Relaxed structures: Dy2IrNi

A uniaxial stress strained Dy2IrNi along [001]. Positive strain is tensile. The atoms and the rest of the lattice relaxed, so that the only stress is the imposed one.

Dy2IrNi (Fm-3m), spin-polarized, relaxed in PBEsol (VASP):
{"group": "Fm-3m", "cell": {"a": 6.674}, "sites": [["Dy", "8c", 0.25, 0.25, 0.25], ["Ir", "4b", 0, 0, 0.5], ["Ni", "4a", 0, 0, 0]]}

Dy2IrNi (Fm-3m), +0.5% uniaxial strain along [001], spin-polarized, relaxed in PBEsol (VASP):
{"group": "I4/mmm", "cell": {"a": 4.71, "c": 6.707}, "sites": [["Dy", "4d", 0, 0.5, 0.25], ["Ir", "2b", 0, 0, 0.5], ["Ni", "2a", 0, 0, 0]]}

Dy2IrNi (Fm-3m), +1% uniaxial strain along [001], spin-polarized, relaxed in PBEsol (VASP):
{"group": "I4/mmm", "cell": {"a": 4.705, "c": 6.741}, "sites": [["Dy", "4d", 0, 0.5, 0.25], ["Ir", "2b", 0, 0, 0.5], ["Ni", "2a", 0, 0, 0]]}

Dy2IrNi (Fm-3m), +1.5% uniaxial strain along [001], spin-polarized, relaxed in PBEsol (VASP):
{"group": "I4/mmm", "cell": {"a": 4.697, "c": 6.774}, "sites": [["Dy", "4d", 0, 0.5, 0.25], ["Ir", "2b", 0, 0, 0.5], ["Ni", "2a", 0, 0, 0]]}

Dy2IrNi (Fm-3m), +1.5% uniaxial strain along [001], other dimensions held, spin-polarized, relaxed in PBEsol (VASP):
{"group": "I4/mmm", "cell": {"a": 4.719, "c": 6.774}, "sites": [["Dy", "4d", 0, 0.5, 0.25], ["Ir", "2b", 0, 0, 0.5], ["Ni", "2a", 0, 0, 0]]}
